Trigonal Sb4NI from first principles

This crystal was modelled from Bi4NI (P3m1; itself made from Bi2Se by substitution) by replacing Bi by Sb.

How was it computed?
The geometry is from rev-vdW-DF2 (VASP, 520 eV cutoff) under symmetry constraints.

Computing times, on virtual CPUs of a shared server
Method | k-points | One run
rev-vdW-DF2 (VASP) | 9×9×1 | 3.8 min on 8 CPUs
One run is the wall time to compute the 12-atom cell from scratch, at fixed geometry with those k-points, plus any analysis of its bands, orbitals and charges, which differs between methods.

A machine-learned potential finds that this structure, once disturbed, distorts and gains at least 120 meV per atom. The density of states is a broadened average over interpolated bands, and can be 20% or more from the value at the Fermi level itself. The formation energy's elemental references include the I2 molecule.

Where are the atoms?
data_Sb4NI
_symmetry_space_group_name_H-M 'P3m1'
_symmetry_Int_Tables_number 156
_cell_length_a 3.88
_cell_length_b 3.88
_cell_length_c 24.155
_cell_angle_alpha 90
_cell_angle_beta 90
_cell_angle_gamma 120
loop_
_atom_site_label
_atom_site_fract_x
_atom_site_fract_y
_atom_site_fract_z
N1 0.6667 0.3333 0.2214
N2 0 0 0.6367
I1 0.3333 0.6667 0.7712
I2 0 0 0.3554
Sb1 0.3333 0.6667 0.553
Sb2 0.6667 0.3333 0.4769
Sb3 0.3333 0.6667 0.2585
Sb4 0.6667 0.3333 0.6711
Sb5 0.3333 0.6667 0.0679
Sb6 0.6667 0.3333 0.9594
Sb7 0 0 0.1439
Sb8 0 0 0.8847

What does the calculation predict?
Formation energy (eV/atom): rev-vdW-DF2 gives 0.229
Volume per atom (Å³): rev-vdW-DF2 gives 26.24
Density of states within 0.4 eV of E_F (states/eV per atom): rev-vdW-DF2 gives 0.39

It has no band gap in rev-vdW-DF2, and the states at the Fermi level are mainly Sb p and N p.

What is known of its stability?
In rev-vdW-DF2 it is unstable against its elements.